Relaxed structures: Cr2FeGaN

Biaxial strain was applied to Cr2FeGaN in the (001) plane. Positive strain is tensile. The atoms and the rest of the lattice relaxed, so that the only stress is the imposed one.

Cr2FeGaN (P4/mmm), spin-polarized, relaxed in LDA (our DFT code):
{"group": "P4/mmm", "cell": {"a": 3.73, "c": 3.693}, "sites": [["Cr", "2e", 0, 0.5, 0.5], ["Fe", "1a", 0, 0, 0], ["Ga", "1c", 0.5, 0.5, 0], ["N", "1b", 0, 0, 0.5]]}

Cr2FeGaN (P4/mmm), spin-polarized, relaxed in rMS-RPBEl (VASP) (doubtful):
{"group": "P4/mmm", "cell": {"a": 3.864, "c": 3.756}, "sites": [["Cr", "2e", 0, 0.5, 0.5], ["Fe", "1a", 0, 0, 0], ["Ga", "1c", 0.5, 0.5, 0], ["N", "1b", 0, 0, 0.5]]}

Cr2FeGaN (P4/mmm), -1.2% biaxial strain in the (001) plane, spin-polarized, relaxed in PBEsol (VASP):
{"group": "P4/mmm", "cell": {"a": 3.718, "c": 3.77}, "sites": [["Cr", "2e", 0, 0.5, 0.5], ["Fe", "1a", 0, 0, 0], ["Ga", "1c", 0.5, 0.5, 0], ["N", "1b", 0, 0, 0.5]]}

Cr2FeGaN (P4/mmm), -1.2% biaxial strain in the (001) plane, spin-polarized, relaxed in LDA (our DFT code):
{"group": "P4/mmm", "cell": {"a": 3.685, "c": 3.721}, "sites": [["Cr", "2e", 0, 0.5, 0.5], ["Fe", "1a", 0, 0, 0], ["Ga", "1c", 0.5, 0.5, 0], ["N", "1b", 0, 0, 0.5]]}

Cr2FeGaN (P4/mmm), -1.2% biaxial strain in the (001) plane, spin-polarized, relaxed in rMS-RPBEl (VASP) (doubtful):
{"group": "P4/mmm", "cell": {"a": 3.817, "c": 3.767}, "sites": [["Cr", "2e", 0, 0.5, 0.5], ["Fe", "1a", 0, 0, 0], ["Ga", "1c", 0.5, 0.5, 0], ["N", "1b", 0, 0, 0.5]]}

Cr2FeGaN (P4/mmm), -1.2% biaxial strain in the (001) plane, spin-polarized, relaxed in r2SCAN (our DFT code) (doubtful):
{"group": "P4/mmm", "cell": {"a": 3.917, "c": 3.775}, "sites": [["Cr", "2e", 0, 0.5, 0.5], ["Fe", "1a", 0, 0, 0], ["Ga", "1c", 0.5, 0.5, 0], ["N", "1b", 0, 0, 0.5]]}

Cr2FeGaN (P4/mmm), +1.2% biaxial strain in the (001) plane, spin-polarized, relaxed in PBEsol (VASP):
{"group": "P4/mmm", "cell": {"a": 3.808, "c": 3.718}, "sites": [["Cr", "2e", 0, 0.5, 0.5], ["Fe", "1a", 0, 0, 0], ["Ga", "1c", 0.5, 0.5, 0], ["N", "1b", 0, 0, 0.5]]}

Cr2FeGaN (P4/mmm), +1.2% biaxial strain in the (001) plane, spin-polarized, relaxed in LDA (our DFT code):
{"group": "P4/mmm", "cell": {"a": 3.774, "c": 3.667}, "sites": [["Cr", "2e", 0, 0.5, 0.5], ["Fe", "1a", 0, 0, 0], ["Ga", "1c", 0.5, 0.5, 0], ["N", "1b", 0, 0, 0.5]]}

Cr2FeGaN (P4/mmm), +1.2% biaxial strain in the (001) plane, spin-polarized, relaxed in rMS-RPBEl (VASP) (doubtful):
{"group": "P4/mmm", "cell": {"a": 3.91, "c": 3.742}, "sites": [["Cr", "2e", 0, 0.5, 0.5], ["Fe", "1a", 0, 0, 0], ["Ga", "1c", 0.5, 0.5, 0], ["N", "1b", 0, 0, 0.5]]}

Cr2FeGaN (P4/mmm), +1.2% biaxial strain in the (001) plane, spin-polarized, relaxed in r2SCAN (our DFT code) (doubtful):
{"group": "P4/mmm", "cell": {"a": 4.012, "c": 3.733}, "sites": [["Cr", "2e", 0, 0.5, 0.5], ["Fe", "1a", 0, 0, 0], ["Ga", "1c", 0.5, 0.5, 0], ["N", "1b", 0, 0, 0.5]]}

Cr2FeGaN (P4/mmm), +2.4% biaxial strain in the (001) plane, spin-polarized, relaxed in PBEsol (VASP):
{"group": "P4/mmm", "cell": {"a": 3.853, "c": 3.694}, "sites": [["Cr", "2e", 0, 0.5, 0.5], ["Fe", "1a", 0, 0, 0], ["Ga", "1c", 0.5, 0.5, 0], ["N", "1b", 0, 0, 0.5]]}

Cr2FeGaN (P4/mmm), +2.4% biaxial strain in the (001) plane, spin-polarized, relaxed in LDA (our DFT code):
{"group": "P4/mmm", "cell": {"a": 3.819, "c": 3.643}, "sites": [["Cr", "2e", 0, 0.5, 0.5], ["Fe", "1a", 0, 0, 0], ["Ga", "1c", 0.5, 0.5, 0], ["N", "1b", 0, 0, 0.5]]}

Cr2FeGaN (P4/mmm), +2.4% biaxial strain in the (001) plane, spin-polarized, relaxed in r2SCAN (our DFT code) (doubtful):
{"group": "P4/mmm", "cell": {"a": 4.06, "c": 3.716}, "sites": [["Cr", "2e", 0, 0.5, 0.5], ["Fe", "1a", 0, 0, 0], ["Ga", "1c", 0.5, 0.5, 0], ["N", "1b", 0, 0, 0.5]]}

Cr2FeGaN (P4/mmm), +2.4% biaxial strain in the (001) plane, other dimensions held, spin-polarized, relaxed in PBEsol (VASP):
{"group": "P4/mmm", "cell": {"a": 3.853, "c": 3.743}, "sites": [["Cr", "2e", 0, 0.5, 0.5], ["Fe", "1a", 0, 0, 0], ["Ga", "1c", 0.5, 0.5, 0], ["N", "1b", 0, 0, 0.5]]}

Cr2FeGaN (P4/mmm), +2.4% biaxial strain in the (001) plane, other dimensions held, spin-polarized, relaxed in LDA (our DFT code):
{"group": "P4/mmm", "cell": {"a": 3.819, "c": 3.693}, "sites": [["Cr", "2e", 0, 0.5, 0.5], ["Fe", "1a", 0, 0, 0], ["Ga", "1c", 0.5, 0.5, 0], ["N", "1b", 0, 0, 0.5]]}

Cr2FeGaN (P4/mmm), +2.4% biaxial strain in the (001) plane, other dimensions held, spin-polarized, relaxed in rMS-RPBEl (VASP) (doubtful):
{"group": "P4/mmm", "cell": {"a": 3.956, "c": 3.756}, "sites": [["Cr", "2e", 0, 0.5, 0.5], ["Fe", "1a", 0, 0, 0], ["Ga", "1c", 0.5, 0.5, 0], ["N", "1b", 0, 0, 0.5]]}

Cr2FeGaN (P4/mmm), +2.4% biaxial strain in the (001) plane, other dimensions held, spin-polarized, relaxed in r2SCAN (our DFT code) (doubtful):
{"group": "P4/mmm", "cell": {"a": 4.06, "c": 3.872}, "sites": [["Cr", "2e", 0, 0.5, 0.5], ["Fe", "1a", 0, 0, 0], ["Ga", "1c", 0.5, 0.5, 0], ["N", "1b", 0, 0, 0.5]]}
